Relaxed structures: Ba2SrIn

In Ba2SrIn, one Ba atom in 16 (11-fold site) was replaced by Ca or La. All runs used one cell of 32 atoms, in which the atoms and the lattice relaxed.

Ba2SrIn (P1), relaxed in PBEsol:
32
Lattice="-7.0299 -7.0313 -3.6797 7.031 -7.0306 -3.6832 -0.0037 0.0022 14.7216" pbc="T T T"
Ba -0.464 -12.154 -5.698
Ba -1.735 -8.225 -3.651
Sr 2.311 -10.173 -3.525
In -0.788 -11.166 -1.99
In 4.134 -7.82 -1.694
In -4.134 -6.242 -1.696
Sr -3.143 -9.344 -0.158
Sr 3.145 -4.72 -0.159
Ba 1.192 -8.762 -0.03
Ba -1.195 -5.294 -0.029
Ba -0.465 -12.152 1.663
Ba 0.465 -1.909 1.666
Ba 5.121 -7.495 2.018
Ba -5.12 -6.566 2.011
Ba -1.737 -8.223 3.71
Ba 1.73 -5.836 3.706
Sr 2.309 -10.172 3.836
Sr -2.313 -3.885 3.837
In -0.79 -11.165 5.371
In 0.789 -2.896 5.375
In 4.132 -7.819 5.667
In -4.136 -6.241 5.665
Sr -3.145 -9.343 7.203
Sr 3.143 -4.719 7.201
Ba 1.19 -8.761 7.331
Ba -1.197 -5.293 7.332
Ba 0.463 -1.908 9.027
Ba 5.119 -7.494 9.378
Ba -5.122 -6.565 9.372
Ba 1.728 -5.835 11.067
Sr -2.315 -3.884 11.198
In 0.787 -2.895 12.735

Ca substituting for Ba (11-fold site) in Ba2SrIn (P1), 1 in 16, relaxed in PBEsol:
32
Lattice="-7.0762 -6.9831 -3.659 7.0312 -6.9529 -3.6305 0.0295 -0.0191 14.616" pbc="T T T"
Ba -0.507 -12.05 -5.602
Ba -1.703 -8.134 -3.584
Sr 2.323 -10.113 -3.465
In -0.752 -11.105 -1.982
In 4.126 -7.755 -1.664
In -4.153 -6.203 -1.564
Sr -3.192 -9.303 -0.166
Sr 3.159 -4.67 -0.097
Ba 1.186 -8.708 -0.004
Ba -1.154 -5.223 -0.019
Ba -0.473 -12.097 1.579
Ba 0.463 -1.883 1.756
Ca -5.268 -6.498 1.879
Ba 5.103 -7.461 2.072
Ba -1.984 -8.186 3.573
Sr -2.386 -3.895 3.734
Sr 2.222 -10.088 3.826
Ba 1.573 -5.844 3.762
In -0.808 -11.043 5.31
In 0.892 -2.77 5.37
In -4.178 -6.175 5.532
In 4.156 -7.819 5.65
Sr 3.184 -4.772 7.141
Sr -3.116 -9.243 7.172
Ba 1.191 -8.699 7.327
Ba -1.238 -5.193 7.252
Ba 0.551 -1.901 8.937
Ba 5.233 -7.426 9.347
Ba -5.072 -6.515 9.369
Ba 1.792 -5.779 10.991
Sr -2.28 -3.87 11.118
In 0.864 -2.86 12.675

Ca substituting for Ba (11-fold site) in Ba2SrIn (P1), 1 in 16, relaxed in r2SCAN (doubtful: the result may have an error that comes from the set-up or the analysis):
32
Lattice="-7.0944 -7.1145 -3.9765 6.9742 -7.0677 -3.8308 0.149 0.0473 15.5264" pbc="T T T"
Ba -0.548 -12.329 -6.047
Ba -1.621 -8.139 -3.816
Sr 2.127 -10.186 -3.735
In -0.786 -11.305 -2.237
In 4.12 -8.012 -1.832
In -4.076 -6.304 -1.807
Sr -3.037 -9.437 -0.251
Ba 1.033 -8.49 -0.172
Ba -1.267 -4.95 0.006
Sr 3.194 -4.7 -0.014
Ba -0.287 -12.419 1.169
Ca -5.296 -6.602 1.425
Ba 5.069 -7.734 2.143
Ba 0.518 -2 2.136
Ba -2.394 -8.416 3.804
Sr -2.839 -4.137 3.836
Sr 1.796 -10.272 4.001
Ba 1.451 -5.889 4.092
In -1.076 -11.274 5.79
In 4.197 -8.199 5.784
In 1.304 -2.731 5.934
In -4.028 -6.221 6.24
Sr 3.459 -5.093 7.463
Ba 1.233 -8.781 7.678
Ba -1.212 -4.724 7.708
Sr -2.883 -9.088 7.754
Ba 0.814 -1.907 9.681
Ba 5.295 -7.704 9.927
Ba -5.096 -6.596 9.985
Ba 2.328 -5.635 11.616
Sr -2.131 -3.955 11.745
In 1.099 -2.93 13.499

Ca substituting for Ba (11-fold site) in Ba2SrIn (P1), 1 in 16, relaxed in HSE06 (doubtful: the result may have an error that comes from the set-up or the analysis):
32
Lattice="-7.1517 -7.1887 -3.9705 7.0559 -7.1525 -3.852 0.1211 0.0648 15.5229" pbc="T T T"
Ba -0.573 -12.462 -6.029
Ba -1.653 -8.255 -3.812
Sr 2.182 -10.296 -3.749
In -0.782 -11.401 -2.235
In 4.157 -8.088 -1.837
In -4.126 -6.345 -1.821
Sr -3.082 -9.528 -0.243
Ba 1.077 -8.647 -0.17
Ba -1.259 -5.072 -0.033
Sr 3.185 -4.757 0.007
Ba -0.316 -12.51 1.206
Ca -5.35 -6.663 1.463
Ba 5.146 -7.828 2.119
Ba 0.502 -1.99 2.099
Ba -2.37 -8.484 3.808
Sr -2.825 -4.176 3.825
Sr 1.885 -10.356 3.978
Ba 1.485 -5.951 4.064
In -1.055 -11.367 5.759
In 4.231 -8.232 5.784
In 1.272 -2.774 5.901
In -4.082 -6.274 6.205
Sr 3.43 -5.107 7.481
Sr -2.942 -9.197 7.74
Ba 1.254 -8.904 7.664
Ba -1.203 -4.87 7.678
Ba 0.798 -1.889 9.623
Ba 5.35 -7.757 9.897
Ba -5.14 -6.63 9.978
Ba 2.282 -5.705 11.647
Sr -2.146 -3.977 11.722
In 1.075 -2.931 13.49

La substituting for Ba (11-fold site) in Ba2SrIn (P1), 1 in 16, relaxed in PBEsol:
32
Lattice="-7.069 -6.9557 -3.6372 7.0405 -6.9155 -3.6604 -0.024 -0.0119 14.6183" pbc="T T T"
Ba -0.473 -11.975 -5.592
Ba -1.652 -8.119 -3.553
Sr 2.407 -10.097 -3.487
In -0.653 -11.121 -1.966
In 4.152 -7.668 -1.686
In -4.165 -6.233 -1.517
Sr -3.205 -9.319 -0.173
Sr 3.165 -4.651 -0.12
Ba 1.241 -8.718 -0.029
Ba -1.14 -5.313 -0.031
Ba -0.535 -12.007 1.645
Ba 0.455 -1.911 1.684
La -5.263 -6.485 1.951
Ba 5.138 -7.419 2.094
Ba -2.031 -8.134 3.519
Sr -2.368 -3.845 3.698
Sr 2.194 -10.032 3.813
Ba 1.512 -5.839 3.762
In -0.839 -10.952 5.311
In -4.244 -6.089 5.43
In 0.883 -2.7 5.373
In 4.093 -7.751 5.65
Sr 3.105 -4.694 7.137
Sr -3.158 -9.155 7.165
Ba -1.316 -5.166 7.245
Ba 1.132 -8.625 7.325
Ba 0.484 -1.862 8.989
Ba 5.172 -7.342 9.324
Ba -5.112 -6.482 9.418
Ba 1.744 -5.734 10.974
Sr -2.347 -3.853 11.136
In 0.783 -2.836 12.646

La substituting for Ba (11-fold site) in Ba2SrIn (P1), 1 in 16, relaxed in HSE06:
32
Lattice="-7.2095 -7.1784 -3.8358 7.137 -7.1205 -3.8069 0.0307 -0.0099 15.3049" pbc="T T T"
Ba -0.544 -12.357 -5.813
Sr 2.416 -10.355 -3.653
Ba -1.622 -8.355 -3.672
In -0.687 -11.496 -2.035
In 4.15 -7.913 -1.766
In -4.228 -6.414 -1.655
Sr -3.254 -9.582 -0.212
Ba 1.216 -8.987 -0.061
Ba -1.17 -5.426 -0.067
Sr 3.171 -4.786 -0.064
Ba -0.498 -12.445 1.598
La -5.39 -6.665 1.817
Ba 0.419 -1.967 1.824
Ba 5.2 -7.702 2.163
Ba -2.226 -8.427 3.733
Sr -2.516 -4.066 3.821
Sr 2.073 -10.33 4.008
Ba 1.508 -5.993 3.982
In -0.966 -11.295 5.588
In 1.024 -2.74 5.714
In -4.227 -6.253 5.804
In 4.156 -8.085 5.855
Sr 3.206 -4.94 7.442
Sr -3.107 -9.333 7.573
Ba 1.165 -8.936 7.637
Ba -1.304 -5.151 7.578
Ba 0.614 -1.908 9.463
Ba 5.326 -7.596 9.682
Ba -5.162 -6.692 9.88
Ba 2.001 -5.82 11.513
Sr -2.3 -4.002 11.646
In 0.886 -2.925 13.271
